Relaxed structures: InSb2S4F

In InSb2S4F, a fraction x of the F atoms was replaced by Cl. Every composition used one cell of 16 atoms with 2 of these sites, and the atoms and the lattice relaxed.

InSb2S4F (C2/m), relaxed in rev-vdW-DF2 (VASP):
{"group": "C2/m", "cell": {"a": 19.645, "b": 3.806, "c": 10.843, "beta": 116.53}, "sites": [["F", "4i", 0.1246, 0.5, 0.5322], ["In", "4i", 0.1617, 0, 0.4605], ["S", "4i", 0.0352, 0, 0.2448], ["S", "4i", 0.0912, 0.5, 0.0072], ["S", "4i", 0.1837, 0, 0.8531], ["S", "4i", 0.2085, 0.5, 0.3393], ["Sb", "4i", 0.056, 0.5, 0.7548], ["Sb", "4i", 0.1977, 0, 0.1002]]}

In2Sb4S8ClF (Cm), relaxed in rev-vdW-DF2 (VASP):
{"group": "Cm", "cell": {"a": 19.777, "b": 3.84, "c": 11.34, "beta": 117.91}, "sites": [["Cl", "2a", 0.3985, 0, 0.4731], ["F", "2a", 0.1169, 0.5, 0.4984], ["In", "2a", 0.1587, 0, 0.4413], ["In", "2a", 0.3363, 0.5, 0.5629], ["S", "2a", 0.0358, 0, 0.2219], ["S", "2a", 0.0958, 0.5, 0.0218], ["S", "2a", 0.1803, 0, 0.8643], ["S", "2a", 0.2146, 0.5, 0.3444], ["S", "2a", 0.2828, 0, 0.6562], ["S", "2a", 0.3187, 0.5, 0.1408], ["S", "2a", 0.4027, 0, 0.9813], ["S", "2a", 0.4624, 0.5, 0.7838], ["Sb", "2a", 0.0494, 0.5, 0.7743], ["Sb", "2a", 0.2023, 0, 0.1053], ["Sb", "2a", 0.2963, 0.5, 0.9018], ["Sb", "2a", 0.4485, 0, 0.2282]]}
